Relaxed structures: In6P2As3Sb

One point defect at a time was put into In6P2As3Sb: P vacancy (site 2 of 2); In vacancy (site 6 of 6); As-on-In antisite (site 6 of 6). The perfect cell has 24 atoms. Its lattice was held, and the atoms relaxed.

In6P2As3Sb (P1), relaxed in r2SCAN+D3(BJ):
24
Lattice="0 -8.6028 0 2.4832 -4.3014 -7.0352 8.7073 2.1507 7.0409" pbc="T T T"
In 5.103 -8.602 -3.585
In 5.103 -4.301 -3.585
As 7.516 -8.603 -2.613
Sb 3.703 -6.452 -2.629
As 7.516 -4.302 -2.613
Sb 3.703 -2.15 -2.629
In 7.446 -8.603 0.045
In 11.126 -6.452 0.038
In 7.446 -4.301 0.045
In 11.126 -2.15 0.038
In 3.81 -6.452 0.129
In 3.81 -2.151 0.129
P 9.903 -8.603 0.85
P 9.903 -4.301 0.85
As 2.48 -8.603 0.861
P 6.261 -6.452 0.911
As 2.48 -4.302 0.861
P 6.261 -2.151 0.911
In 9.822 -8.603 3.418
In 9.822 -4.301 3.418
In 6.229 -6.452 3.486
In 6.229 -2.151 3.486
As 8.668 -6.452 4.408
As 8.668 -2.151 4.408

A neutral P vacancy (site 2 of 2) in In6P2As3Sb (P1), 24-atom cell, relaxed in r2SCAN:
23
Lattice="0.0001 -8.643 0.0004 2.4971 -4.3212 -7.0708 8.7504 2.1604 7.0747" pbc="T T T"
In 5.116 -8.573 -3.602
In 5.116 -4.366 -3.475
Sb 3.476 -6.489 -2.824
Sb 3.761 -10.77 -2.65
As 7.542 -8.632 -2.61
As 7.536 -4.358 -2.369
In 0.215 -8.298 -0.14
In 3.837 -6.468 -0.006
In 11.191 -6.482 0.005
In 7.46 -8.683 0.06
In 3.863 -2.189 0.114
In 7.667 -4.384 0.405
As 2.611 -8.632 0.938
P 9.956 -8.65 0.87
As 2.511 -4.334 0.853
P 6.267 -6.542 0.971
P 6.299 -2.177 0.995
In 9.611 -4.345 2.904
In 9.893 -0.054 3.477
In 6.155 -6.563 3.578
In 6.252 -2.101 3.585
As 8.697 -6.479 4.333
As 8.739 -2.239 4.397

A neutral P vacancy (site 2 of 2) in In6P2As3Sb (P1), 24-atom cell, relaxed in PBEsol:
23
Lattice="0.0002 -8.6087 0.0007 2.4828 -4.3038 -7.0366 8.7077 2.1514 7.0433" pbc="T T T"
In 5.124 -8.526 -3.615
In 5.1 -4.364 -3.458
Sb 3.432 -6.479 -2.788
Sb 3.734 -10.717 -2.646
As 7.517 -8.6 -2.589
As 7.517 -4.362 -2.371
In 0.225 -8.205 -0.153
In 3.818 -6.413 0.028
In 7.436 -8.676 0.072
In 10.966 -6.281 0.084
In 3.853 -2.206 0.114
In 7.627 -4.397 0.375
As 2.431 -4.302 0.828
As 2.613 -8.601 0.934
P 9.901 -8.594 0.882
P 6.243 -6.539 0.973
P 6.282 -2.199 0.986
In 9.569 -4.33 2.824
In 9.814 -0.104 3.464
In 6.145 -6.537 3.568
In 6.279 -2.113 3.564
As 8.684 -6.453 4.298
As 8.734 -2.288 4.43

A neutral P vacancy (site 2 of 2) in In6P2As3Sb (P1), 24-atom cell, relaxed in r2SCAN+D3(BJ):
23
Lattice="0 -8.6028 0 2.4832 -4.3014 -7.0352 8.7073 2.1507 7.0409" pbc="T T T"
In 5.097 -8.53 -3.592
In 5.093 -4.346 -3.452
Sb 3.451 -6.461 -2.812
Sb 3.74 -10.715 -2.638
As 7.506 -8.592 -2.596
As 7.503 -4.341 -2.348
In 0.211 -8.259 -0.137
In 3.812 -6.436 -0.007
In 11.104 -6.421 0.018
In 7.421 -8.645 0.061
In 3.845 -2.186 0.113
In 7.641 -4.365 0.405
As 2.484 -4.314 0.842
P 9.903 -8.605 0.87
As 2.599 0.005 0.937
P 6.235 -6.51 0.965
P 6.271 -2.172 0.991
In 9.571 -4.325 2.869
In 9.837 -0.059 3.465
In 6.125 -6.533 3.562
In 6.23 -2.093 3.57
As 8.658 -6.445 4.311
As 8.704 -2.239 4.384

A neutral In vacancy (site 6 of 6) in In6P2As3Sb (P1), 24-atom cell, relaxed in r2SCAN:
23
Lattice="0.0001 -8.643 0.0004 2.4971 -4.3212 -7.0708 8.7504 2.1604 7.0747" pbc="T T T"
In 5.233 -8.607 -3.584
In 5.321 -4.37 -3.572
As 7.683 -8.48 -2.684
Sb 3.671 -6.453 -2.651
As 7.759 -4.525 -2.67
Sb 3.757 -2.197 -2.661
In 7.455 -8.684 -0.002
In 11.129 -6.473 -0.009
In 7.461 -4.29 -0.002
In 11.156 -2.157 0.049
In 3.86 -6.48 0.151
In 3.919 -2.167 0.169
P 9.936 -8.638 0.872
P 6.315 -6.485 0.926
As 2.476 -4.312 0.857
P 9.932 -4.314 0.878
As 2.502 -0.011 0.878
P 6.327 -2.17 0.957
In 6.19 -6.489 3.545
In 9.733 -4.233 3.452
In 9.794 -0.058 3.455
As 8.707 -6.478 4.435
As 8.392 -2.129 4.381

A neutral In vacancy (site 6 of 6) in In6P2As3Sb (P1), 24-atom cell, relaxed in PBEsol:
23
Lattice="0.0002 -8.6087 0.0007 2.4828 -4.3038 -7.0366 8.7077 2.1514 7.0433" pbc="T T T"
In 5.217 -8.572 -3.564
In 5.346 -4.371 -3.55
As 7.686 -8.393 -2.693
As 7.8 -4.57 -2.669
Sb 3.744 -2.211 -2.656
Sb 3.636 -6.417 -2.64
In 7.413 -8.664 -0.018
In 11.053 -6.444 -0.024
In 7.425 -4.263 -0.011
In 11.093 -2.144 0.062
In 3.853 -6.452 0.158
In 3.924 -2.163 0.169
As 2.453 -4.291 0.841
P 9.879 -8.601 0.878
P 6.299 -6.46 0.923
P 9.88 -4.292 0.889
As 2.497 -0.016 0.873
P 6.31 -2.164 1.007
In 6.153 -6.461 3.537
In 9.647 -4.178 3.451
In 9.73 -0.084 3.454
As 8.199 -2.103 4.338
As 8.67 -6.45 4.424

A neutral In vacancy (site 6 of 6) in In6P2As3Sb (P1), 24-atom cell, relaxed in r2SCAN+D3(BJ):
23
Lattice="0 -8.6028 0 2.4832 -4.3014 -7.0352 8.7073 2.1507 7.0409" pbc="T T T"
In 5.21 -8.566 -3.564
In 5.312 -4.357 -3.552
As 7.66 -8.418 -2.679
As 7.747 -4.528 -2.661
Sb 3.642 -6.42 -2.64
Sb 3.74 -2.195 -2.647
In 7.415 -8.649 -0.007
In 11.067 -6.442 -0.014
In 7.422 -4.266 -0.005
In 11.099 -2.146 0.054
In 3.843 -6.449 0.153
In 3.909 -2.159 0.174
As 2.457 -4.291 0.848
P 9.886 -8.597 0.869
P 6.288 -6.455 0.922
P 9.882 -4.293 0.877
As 2.491 -0.013 0.872
P 6.302 -2.161 0.981
In 9.668 -4.201 3.438
In 9.74 -0.065 3.442
In 6.155 -6.457 3.533
As 8.303 -2.113 4.35
As 8.666 -6.447 4.416

A neutral As-on-In antisite (site 6 of 6) in In6P2As3Sb (P1), 24-atom cell, relaxed in r2SCAN:
24
Lattice="0.0001 -8.643 0.0004 2.4971 -4.3212 -7.0708 8.7504 2.1604 7.0747" pbc="T T T"
In 5.102 -8.632 -3.6
In 5.167 -4.346 -3.595
Sb 3.737 -2.189 -2.655
As 7.555 -8.645 -2.616
Sb 3.701 -6.464 -2.639
As 7.606 -4.334 -2.611
In 7.493 -8.643 0.049
In 11.163 -6.479 0.045
In 11.208 -2.159 0.047
In 3.83 -6.476 0.134
In 7.497 -4.32 0.055
In 3.856 -2.164 0.121
As 2.521 -8.651 0.872
P 9.959 -8.648 0.853
P 6.298 -6.481 0.917
As 2.492 -4.312 0.858
P 9.961 -4.312 0.859
P 6.328 -2.161 0.888
In 9.861 -8.646 3.431
In 9.84 -4.308 3.433
In 6.272 -6.476 3.506
As 6.212 -2.167 3.477
As 8.72 -6.48 4.438
As 8.588 -2.151 4.4

A neutral As-on-In antisite (site 6 of 6) in In6P2As3Sb (P1), 24-atom cell, relaxed in PBEsol:
24
Lattice="0.0002 -8.6087 0.0007 2.4828 -4.3038 -7.0366 8.7077 2.1514 7.0433" pbc="T T T"
In 5.057 -8.596 -3.584
In 5.143 -4.332 -3.576
As 7.513 -8.605 -2.607
Sb 3.669 -6.432 -2.625
As 7.576 -4.317 -2.597
Sb 3.723 -2.189 -2.619
In 11.097 -6.455 0.024
In 11.157 -2.151 0.048
In 7.469 -8.605 0.062
In 3.817 -6.448 0.136
In 7.469 -4.309 0.067
In 3.843 -2.159 0.147
As 2.469 -4.299 0.848
As 2.512 -8.613 0.869
P 9.923 -8.616 0.853
P 6.271 -6.457 0.913
P 9.922 -4.295 0.851
P 6.306 -2.155 0.938
In 9.821 -8.613 3.415
In 9.782 -4.29 3.406
As 6.146 -2.157 3.445
In 6.252 -6.446 3.485
As 8.511 -2.142 4.348
As 8.687 -6.456 4.418

A neutral As-on-In antisite (site 6 of 6) in In6P2As3Sb (P1), 24-atom cell, relaxed in r2SCAN+D3(BJ):
24
Lattice="0 -8.6028 0 2.4832 -4.3014 -7.0352 8.7073 2.1507 7.0409" pbc="T T T"
In 5.072 -8.592 -3.582
In 5.145 -4.327 -3.576
As 7.514 -8.606 -2.601
Sb 3.679 -6.433 -2.624
As 7.572 -4.314 -2.594
Sb 3.715 -2.183 -2.642
In 11.107 -6.448 0.045
In 7.455 -8.602 0.05
In 3.813 -6.445 0.137
In 7.46 -4.3 0.057
In 3.84 -2.154 0.121
In 11.153 -2.149 0.05
P 9.911 -8.607 0.849
As 2.509 -8.611 0.866
P 6.269 -6.45 0.914
As 2.478 -4.291 0.851
P 9.913 -4.291 0.855
P 6.299 -2.151 0.885
In 9.808 -8.607 3.414
In 9.787 -4.285 3.416
In 6.242 -6.445 3.491
As 6.175 -2.158 3.458
As 8.679 -6.449 4.419
As 8.538 -2.141 4.379
